Relaxed structures: ZrNCl

Sheets with different numbers of (0001) layers were taken from layered ZrNCl, stacked as in the bulk. Each sheet stands free in vacuum, and its atoms and in-plane lattice relaxed.

ZrNCl (R-3m), relaxed in rev-vdW-DF2 (VASP):
{"group": "R-3m", "cell": {"a": 3.609, "c": 27.65}, "sites": [["Cl", "6c", 0, 0, 0.3874], ["N", "6c", 0, 0, 0.1978], ["Zr", "6c", 0, 0, 0.1192]]}
